Relaxed structures: Sc4InSnC2

Films of Sc4InSnC2 with (11-20) faces were cut to different thicknesses. Each has the bulk's composition, and bare surfaces. The in-plane lattice was held at the bulk's, and all atoms relaxed.

The (11-20) surface of Sc4InSnC2 (P-6m2), 5.0 Å film, relaxed in r2SCAN:
24
Lattice="15.0203 0 0 0 5.8247 0 0 0 16.3223" pbc="T T F"
Sc 2.526 0.742 6.594
Sc 12.495 0.742 6.594
Sn 7.51 1.327 6.63
Sc 5.013 3.126 6.591
Sc 10.007 3.126 6.591
In 0 2.603 6.67
C 3.768 4.854 6.66
C 11.252 4.854 6.66
Sc 5.06 0.077 8.161
Sc 9.96 0.077 8.161
C 3.79 1.952 8.161
C 11.23 1.952 8.161
Sc 2.544 3.849 8.161
Sc 12.476 3.849 8.161
Sn 7.51 4.005 8.161
In 0 5.56 8.161
Sc 2.526 0.742 9.729
Sc 12.495 0.742 9.729
Sn 7.51 1.327 9.692
In 0 2.603 9.652
Sc 5.013 3.126 9.732
Sc 10.007 3.126 9.732
C 3.768 4.854 9.662
C 11.252 4.854 9.662

The (11-20) surface of Sc4InSnC2 (P-6m2), 5.0 Å film, relaxed in PBEsol:
24
Lattice="14.9704 0 0 0 5.7569 0 0 0 16.3223" pbc="T T F"
Sc 2.522 0.756 6.605
Sc 12.448 0.756 6.605
Sn 7.485 1.255 6.646
Sc 5.003 3.075 6.609
Sc 9.967 3.075 6.609
In 0 2.604 6.671
C 3.751 4.794 6.673
C 11.219 4.794 6.673
Sc 5.034 0.064 8.161
Sc 9.936 0.064 8.161
C 3.775 1.928 8.161
C 11.196 1.928 8.161
Sc 2.533 3.813 8.161
Sc 12.437 3.813 8.161
Sn 7.485 3.98 8.161
In 0 5.515 8.161
C 3.751 4.794 9.649
C 11.219 4.794 9.649
Sc 2.522 0.756 9.717
Sc 12.448 0.756 9.717
Sn 7.485 1.255 9.677
In 0 2.604 9.651
Sc 5.003 3.075 9.714
Sc 9.967 3.075 9.714

The (11-20) surface of Sc4InSnC2 (P-6m2), 6.6 Å film, relaxed in r2SCAN:
32
Lattice="15.0203 0 0 0 5.8247 0 0 0 17.9834" pbc="T T F"
Sc 2.525 0.755 6.571
Sc 12.495 0.755 6.571
Sc 4.958 3.102 6.582
Sc 10.062 3.102 6.582
In 0 2.572 6.752
C 3.763 4.858 6.79
C 11.257 4.858 6.79
Sn 7.51 1.301 6.865
C 3.774 1.94 7.959
C 11.246 1.94 7.959
Sn 7.51 4.13 8.015
In 0 5.617 8.119
Sc 5.01 0.077 8.159
Sc 10.01 0.077 8.159
Sc 2.504 3.814 8.186
Sc 12.517 3.814 8.186
Sc 2.504 0.902 9.798
Sc 12.517 0.902 9.798
Sc 5.01 2.99 9.825
Sc 10.01 2.99 9.825
In 0 2.704 9.865
Sn 7.51 1.218 9.969
C 3.774 4.853 10.025
C 11.246 4.853 10.025
Sn 7.51 4.213 11.118
C 3.763 1.946 11.193
C 11.257 1.946 11.193
In 0 5.484 11.232
Sc 4.958 0.189 11.402
Sc 10.062 0.189 11.402
Sc 2.525 3.668 11.413
Sc 12.495 3.668 11.413

The (11-20) surface of Sc4InSnC2 (P-6m2), 6.6 Å film, relaxed in PBEsol:
32
Lattice="14.9704 0 0 0 5.7569 0 0 0 17.9834" pbc="T T F"
Sc 2.528 0.76 6.587
Sc 12.442 0.76 6.587
Sc 4.95 3.057 6.603
Sc 10.02 3.057 6.603
In 0 2.552 6.809
C 3.75 4.804 6.809
C 11.221 4.804 6.809
Sn 7.485 1.269 6.875
C 3.763 1.917 7.975
C 11.208 1.917 7.975
Sn 7.485 4.072 8.025
In 0 5.548 8.102
Sc 5.001 0.069 8.18
Sc 9.969 0.069 8.18
Sc 2.505 3.782 8.213
Sc 12.465 3.782 8.213
Sc 2.505 0.903 9.771
Sc 12.465 0.903 9.771
Sc 5.001 2.947 9.804
Sc 9.969 2.947 9.804
In 0 2.669 9.881
Sn 7.485 1.193 9.958
C 3.763 4.796 10.008
C 11.208 4.796 10.008
Sn 7.485 4.147 11.108
C 3.75 1.925 11.175
C 11.221 1.925 11.175
In 0 5.431 11.175
Sc 4.95 0.179 11.38
Sc 10.02 0.179 11.38
Sc 2.528 3.638 11.397
Sc 12.442 3.638 11.397

The (11-20) surface of Sc4InSnC2 (P-6m2), 8.3 Å film, relaxed in r2SCAN:
40
Lattice="15.0203 0 0 0 5.8247 0 0 0 19.6446" pbc="T T F"
Sc 5.011 3.09 6.55
Sc 10.009 3.09 6.55
Sc 2.566 0.772 6.595
Sc 12.454 0.772 6.595
Sn 7.51 1.329 6.562
C 3.804 4.868 6.678
C 11.216 4.868 6.678
In 0 2.607 6.791
C 3.815 1.942 8.043
C 11.205 1.942 8.043
Sc 5.076 0.04 8.115
Sc 9.945 0.04 8.115
Sc 2.585 3.871 8.149
Sc 12.435 3.871 8.149
Sn 7.51 3.918 8.164
In 0 5.658 8.247
Sc 2.608 0.945 9.822
Sc 12.412 0.945 9.822
Sn 7.51 1.105 9.822
In 0 2.825 9.822
Sc 5.01 2.946 9.822
Sc 10.01 2.946 9.822
C 3.836 4.86 9.822
C 11.184 4.86 9.822
In 0 5.658 11.397
Sc 5.076 0.04 11.53
Sc 9.945 0.04 11.53
Sc 2.585 3.871 11.495
Sn 7.51 3.918 11.48
Sc 12.435 3.871 11.495
C 3.815 1.942 11.601
C 11.205 1.942 11.601
In 0 2.607 12.853
Sc 2.566 0.772 13.05
Sc 12.454 0.772 13.05
C 3.804 4.868 12.967
C 11.216 4.868 12.967
Sn 7.51 1.329 13.082
Sc 5.011 3.09 13.095
Sc 10.009 3.09 13.095

The (11-20) surface of Sc4InSnC2 (P-6m2), 8.3 Å film, relaxed in PBEsol:
40
Lattice="14.9704 0 0 0 5.7569 0 0 0 19.6446" pbc="T T F"
Sc 2.554 0.774 6.618
Sc 12.416 0.774 6.618
Sc 4.993 3.044 6.582
Sc 9.977 3.044 6.582
Sn 7.485 1.249 6.659
C 3.78 4.806 6.7
C 11.19 4.806 6.7
In 0 2.586 6.85
Sc 5.037 0.034 8.143
Sc 9.933 0.034 8.143
C 3.794 1.92 8.055
C 11.176 1.92 8.055
Sc 2.575 3.834 8.178
Sc 12.395 3.834 8.178
Sn 7.485 3.93 8.151
In 0 5.598 8.257
Sc 2.589 0.954 9.822
Sc 12.381 0.954 9.822
Sn 7.485 1.057 9.822
In 0 2.798 9.822
Sc 5.002 2.9 9.822
Sc 9.968 2.9 9.822
C 3.816 4.803 9.822
C 11.155 4.803 9.822
In 0 5.598 11.388
Sc 5.037 0.034 11.501
Sc 9.933 0.034 11.501
Sc 2.575 3.834 11.466
Sc 12.395 3.834 11.466
Sn 7.485 3.93 11.493
C 3.794 1.92 11.589
C 11.176 1.92 11.589
In 0 2.586 12.795
C 3.78 4.806 12.945
C 11.19 4.806 12.945
Sc 2.554 0.774 13.026
Sc 12.416 0.774 13.026
Sn 7.485 1.249 12.986
Sc 4.993 3.044 13.063
Sc 9.977 3.044 13.063
